Relaxed structures: FeS2

In FeS2, every Fe atom was replaced by Ru or Os. Each began in the structure of FeS2, and the atoms and the lattice relaxed within its symmetry.

FeS2 (Pa-3), relaxed in vdW-DF (SIESTA):
{"group": "Pa-3", "cell": {"a": 5.542}, "sites": [["Fe", "4a", 0, 0, 0], ["S", "8c", 0.1174, 0.6174, 0.8826]]}

RuS2 (Pa-3), relaxed in PBE (our DFT code):
{"group": "Pa-3", "cell": {"a": 5.649}, "sites": [["Ru", "4a", 0, 0, 0], ["S", "8c", 0.1133, 0.6133, 0.8867]]}

OsS2 (Pa-3), relaxed in vdW-DF (SIESTA):
{"group": "Pa-3", "cell": {"a": 5.77}, "sites": [["Os", "4a", 0, 0, 0], ["S", "8c", 0.1179, 0.6179, 0.8821]]}

OsS2 (Pa-3), held on the lattice of FeS2, relaxed in PBE (our DFT code):
{"group": "Pa-3", "cell": {"a": 5.403}, "sites": [["Os", "4a", 0, 0, 0], ["S", "8c", 0.1139, 0.6139, 0.8861]]}

OsS2 (Pa-3), held on the lattice of FeS2, relaxed in r2SCAN (our DFT code):
{"group": "Pa-3", "cell": {"a": 5.404}, "sites": [["Os", "4a", 0, 0, 0], ["S", "8c", 0.1133, 0.6133, 0.8867]]}
